Relaxed structures: In4Se3S

One point defect at a time was put into In4Se3S: Se vacancy (site 1 of 3); Se vacancy (site 3 of 3); In vacancy (site 1 of 4). The perfect cell has 32 atoms. Its lattice was held, and the atoms relaxed.

A neutral Se vacancy (site 1 of 3) in In4Se3S (P3m1), 32-atom cell, relaxed in PBE+D3(BJ) (VASP):
{"group": "P3m1", "cell": {"a": 7.989, "c": 16.62}, "sites": [["In", "1a", 0, 0, 0.1638], ["In", "1a", 0, 0, 0.3317], ["In", "1c", "2/3", "1/3", 0.6676], ["In", "1c", "2/3", "1/3", 0.8355], ["In", "3d", 0.0002, 0.5001, 0.1661], ["In", "3d", 0.1484, 0.2968, 0.666], ["In", "3d", 0.1637, 0.3274, 0.8373], ["In", "3d", 0.5001, 0.0002, 0.3345], ["S", "1a", 0, 0, 0.9099], ["S", "3d", 0.0003, 0.5001, 0.9027], ["Se", "1c", "2/3", "1/3", 0.0873], ["Se", "1c", "2/3", "1/3", 0.4132], ["Se", "3d", 0.0045, 0.5022, 0.5932], ["Se", "3d", 0.1654, 0.3308, 0.413], ["Se", "3d", 0.1675, 0.335, 0.0867]]}

A neutral Se vacancy (site 3 of 3) in In4Se3S (P3m1), 32-atom cell, relaxed in PBE+D3(BJ) (VASP):
{"group": "P3m1", "cell": {"a": 7.989, "c": 16.62}, "sites": [["In", "1a", 0, 0, 0.6709], ["In", "1a", 0, 0, 0.8393], ["In", "1b", "1/3", "2/3", 0.1674], ["In", "1b", "1/3", "2/3", 0.335], ["In", "3d", 0.0001, 0.5001, 0.6684], ["In", "3d", 0.2962, 0.1481, 0.3364], ["In", "3d", 0.3264, 0.1632, 0.1655], ["In", "3d", 0.5002, 0.0004, 0.8371], ["S", "1b", "1/3", "2/3", 0.9043], ["S", "3d", 0.3347, 0.1674, 0.9052], ["Se", "1a", 0, 0, 0.0811], ["Se", "1b", "1/3", "2/3", 0.5899], ["Se", "3d", 0.331, 0.1655, 0.5899], ["Se", "3d", 0.5001, 0.0003, 0.0888], ["Se", "3d", 0.5024, 0.0047, 0.4093]]}

A neutral In vacancy (site 1 of 4) in In4Se3S (P3m1), 32-atom cell, spin-polarized, relaxed in PBE+D3(BJ) (VASP):
{"group": "P3m1", "cell": {"a": 7.989, "c": 16.62}, "sites": [["In", "1a", 0, 0, 0.2456], ["In", "1c", "2/3", "1/3", 0.6674], ["In", "1c", "2/3", "1/3", 0.837], ["In", "3d", 0.1658, 0.3317, 0.6676], ["In", "3d", 0.166, 0.332, 0.8368], ["In", "3d", 0.5044, 0.0088, 0.1606], ["In", "3d", 0.5045, 0.009, 0.3294], ["S", "1a", 0, 0, 0.9057], ["S", "3d", 0.001, 0.5005, 0.9044], ["Se", "1a", 0, 0, 0.5871], ["Se", "1c", "2/3", "1/3", 0.0761], ["Se", "1c", "2/3", "1/3", 0.4144], ["Se", "3d", 0.001, 0.5005, 0.5887], ["Se", "3d", 0.1435, 0.287, 0.1156], ["Se", "3d", 0.1438, 0.2877, 0.3754]]}
